Relaxed structures: ZrTa2C3

In ZrTa2C3, one Zr atom in 4 was replaced by Sc, Ti or V. All runs used one cell of 24 atoms, in which the atoms and the lattice relaxed.

ZrTa2C3 (P-3m1), relaxed in r2SCAN+rVV10:
{"group": "P-3m1", "cell": {"a": 3.201, "c": 7.855}, "sites": [["C", "1a", 0, 0, 0], ["C", "2d", "1/3", "2/3", 0.3211], ["Ta", "2d", "1/3", "2/3", 0.8383], ["Zr", "1b", 0, 0, 0.5]]}

Sc substituting for Zr in ZrTa2C3 (P-3m1), 1 in 4, relaxed in r2SCAN:
{"group": "P-3m1", "cell": {"a": 6.398, "c": 7.873}, "sites": [["C", "1a", 0, 0, 0], ["C", "2d", "1/3", "2/3", 0.3216], ["C", "3e", 0, 0.5, 0], ["C", "6i", 0.1664, 0.3328, 0.6789], ["Sc", "1b", 0, 0, 0.5], ["Ta", "2d", "1/3", "2/3", 0.8412], ["Ta", "6i", 0.166, 0.3319, 0.1633], ["Zr", "3f", 0, 0.5, 0.5]]}

Sc substituting for Zr in ZrTa2C3 (P-3m1), 1 in 4, relaxed in r2SCAN+rVV10:
{"group": "P-3m1", "cell": {"a": 6.386, "c": 7.86}, "sites": [["C", "1a", 0, 0, 0], ["C", "2d", "1/3", "2/3", 0.3216], ["C", "3e", 0, 0.5, 0], ["C", "6i", 0.1663, 0.3327, 0.6788], ["Sc", "1b", 0, 0, 0.5], ["Ta", "2d", "1/3", "2/3", 0.8411], ["Ta", "6i", 0.166, 0.332, 0.1632], ["Zr", "3f", 0, 0.5, 0.5]]}

Ti substituting for Zr in ZrTa2C3 (P-3m1), 1 in 4, relaxed in r2SCAN:
{"group": "P-3m1", "cell": {"a": 6.377, "c": 7.825}, "sites": [["C", "1a", 0, 0, 0], ["C", "2d", "1/3", "2/3", 0.3217], ["C", "3e", 0, 0.5, 0], ["C", "6i", 0.1631, 0.3261, 0.6745], ["Ta", "2d", "1/3", "2/3", 0.8383], ["Ta", "6i", 0.1655, 0.3311, 0.164], ["Ti", "1b", 0, 0, 0.5], ["Zr", "3f", 0, 0.5, 0.5]]}

Ti substituting for Zr in ZrTa2C3 (P-3m1), 1 in 4, relaxed in PBEsol:
{"group": "P-3m1", "cell": {"a": 6.337, "c": 7.778}, "sites": [["C", "1a", 0, 0, 0], ["C", "2d", "1/3", "2/3", 0.3221], ["C", "3e", 0, 0.5, 0], ["C", "6i", 0.163, 0.326, 0.6738], ["Ta", "2d", "1/3", "2/3", 0.8371], ["Ta", "6i", 0.1657, 0.3314, 0.164], ["Ti", "1b", 0, 0, 0.5], ["Zr", "3f", 0, 0.5, 0.5]]}

Ti substituting for Zr in ZrTa2C3 (P-3m1), 1 in 4, relaxed in r2SCAN+rVV10:
{"group": "P-3m1", "cell": {"a": 6.365, "c": 7.811}, "sites": [["C", "1a", 0, 0, 0], ["C", "2d", "1/3", "2/3", 0.3217], ["C", "3e", 0, 0.5, 0], ["C", "6i", 0.163, 0.326, 0.6744], ["Ta", "2d", "1/3", "2/3", 0.8381], ["Ta", "6i", 0.1656, 0.3312, 0.1638], ["Ti", "1b", 0, 0, 0.5], ["Zr", "3f", 0, 0.5, 0.5]]}

V substituting for Zr in ZrTa2C3 (P-3m1), 1 in 4, relaxed in r2SCAN:
{"group": "P-3m1", "cell": {"a": 6.364, "c": 7.803}, "sites": [["C", "1a", 0, 0, 0], ["C", "2d", "1/3", "2/3", 0.3223], ["C", "3e", 0, 0.5, 0], ["C", "6i", 0.1623, 0.3246, 0.6735], ["Ta", "2d", "1/3", "2/3", 0.8367], ["Ta", "6i", 0.1646, 0.3293, 0.1649], ["V", "1b", 0, 0, 0.5], ["Zr", "3f", 0, 0.5, 0.5]]}

V substituting for Zr in ZrTa2C3 (P-3m1), 1 in 4, relaxed in PBEsol:
{"group": "P-3m1", "cell": {"a": 6.325, "c": 7.753}, "sites": [["C", "1a", 0, 0, 0], ["C", "2d", "1/3", "2/3", 0.3226], ["C", "3e", 0, 0.5, 0], ["C", "6i", 0.1619, 0.3237, 0.6722], ["Ta", "2d", "1/3", "2/3", 0.8355], ["Ta", "6i", 0.165, 0.33, 0.1647], ["V", "1b", 0, 0, 0.5], ["Zr", "3f", 0, 0.5, 0.5]]}

V substituting for Zr in ZrTa2C3 (P-3m1), 1 in 4, relaxed in r2SCAN+rVV10:
{"group": "P-3m1", "cell": {"a": 6.353, "c": 7.788}, "sites": [["C", "1a", 0, 0, 0], ["C", "2d", "1/3", "2/3", 0.3224], ["C", "3e", 0, 0.5, 0], ["C", "6i", 0.1622, 0.3244, 0.6733], ["Ta", "2d", "1/3", "2/3", 0.8364], ["Ta", "6i", 0.1647, 0.3295, 0.1648], ["V", "1b", 0, 0, 0.5], ["Zr", "3f", 0, 0.5, 0.5]]}
